LaAu2ZnSn (P4/nmm)

LaAu2ZnSn was derived from LaAu2GaSn (P4/nmm) by replacing Ga by Zn.

How was it computed?
The geometry is from r2SCAN (VASP, 500 eV cutoff) under symmetry constraints. Values from PBEsol (VASP) and the machine-learned potential MACE-MPA-0 follow a separate relaxation.

Computing times, on virtual CPUs of a shared Intel Xeon server
Method | k-points | One run
r2SCAN (VASP) | 6×6×3 | not given
r2SCAN (GPAW) | 6×6×3 | 22 min on 8 CPUs
PBEsol (VASP) | 6×6×3 | not given
mBEEF (VASP) | 6×6×3 | not given
MACE-MPA-0 | n/a | under 1 s on 1 CPU
One run is the wall time to compute the 10-atom cell from scratch, at fixed geometry with those k-points, plus any analysis of its bands, orbitals and charges, which differs between methods.

The density of states is a broadened average over interpolated bands, and can be 20% or more from the value at the Fermi level itself.

Where are the atoms?
The crystal is tetragonal (P4/nmm). Its primitive cell in extended XYZ format, in Å:
10
Lattice="4.7952 0 0 0 4.7952 0 0 0 9.885" pbc="T T T"
Zn 0 0 4.942
Zn 2.398 2.398 4.942
Sn 2.398 0 8.422
Sn 0 2.398 1.463
La 2.398 0 2.345
La 0 2.398 7.54
Au 0 0 0
Au 2.398 2.398 0
Au 2.398 0 5.757
Au 0 2.398 4.128

What is known of its stability?
At 0 K, MACE-MPA-0 finds a vibration that is very soft or unstable.

What does the calculation predict?
Property | r2SCAN | PBEsol | MACE-MPA-0
Formation energy (eV/atom) | −0.669 | −0.619 | −0.604
Volume per atom (Å³) | 22.73 | 22.10 | 23.00
Density of states at E_F (states/eV per atom) | 0.27 | 0.30 | n/a

It has no band gap in r2SCAN. With 9×9×4 k-points in place of 6×6×3, r2SCAN gives a density of states at E_F of 0.24 states/eV per atom.